Relaxed structures: PdTa2S3Se3

Sheets with different numbers of layers were taken from layered PdTa2S3Se3, stacked as in the bulk. Each sheet stands free in vacuum, and its atoms and in-plane lattice relaxed.

PdTa2S3Se3 (Cm), relaxed in PBE+D3(BJ) (GPAW):
{"group": "Cm", "cell": {"a": 12.004, "b": 3.292, "c": 10.056, "beta": 115.02}, "sites": [["Pd", "2a", 0.4998, 0.5, 0.0053], ["S", "2a", 0.0095, 0, 0.2451], ["S", "2a", 0.1656, 0.5, 0.5378], ["S", "2a", 0.2144, 0, 0.1268], ["Se", "2a", 0.2736, 0.5, 0.8798], ["Se", "2a", 0.352, 0, 0.4552], ["Se", "2a", 0.4958, 0.5, 0.7585], ["Ta", "2a", 0.1761, 0.5, 0.2864], ["Ta", "2a", 0.3133, 0, 0.7051]]}

A sheet of PdTa2S3Se3 (Cm), 1 layer, relaxed in PBE+D3(BJ) (GPAW):
9
Lattice="9.3852 -0.0093 0 -0.5764 3.2477 0 0 0 16.7379" pbc="T T F"
S 1.45 0.257 6.476
Se 4.422 0.785 6.804
Se 6.879 2.896 6.905
Ta 2.381 2.098 7.86
Pd 0.039 0.007 8.33
Ta 6.342 1.126 8.753
S 4.374 2.451 9.481
S 2 0.355 9.595
Se 7.348 2.979 10.285

A sheet of PdTa2S3Se3 (Cm), 2 layers, relaxed in PBE+D3(BJ) (GPAW):
18
Lattice="9.4 -0.0049 0 -0.5758 3.2442 0 0 0 22.6424" pbc="T T F"
S 1.448 0.257 6.47
Se 4.409 0.783 6.789
Se 6.889 2.896 6.871
Ta 2.371 2.094 7.861
Pd 0.027 0.005 8.313
Ta 6.334 1.124 8.712
S 4.374 2.449 9.466
S 1.983 0.352 9.591
Se 7.333 2.975 10.235
S 0.096 1.69 12.404
Se 3.05 2.214 12.728
Se 6.065 1.076 12.84
Ta 1.588 0.282 13.79
Pd 8.056 1.43 14.233
Ta 4.962 2.554 14.686
S 3.572 0.634 15.415
S 0.609 1.781 15.517
Se 6.567 1.166 16.197
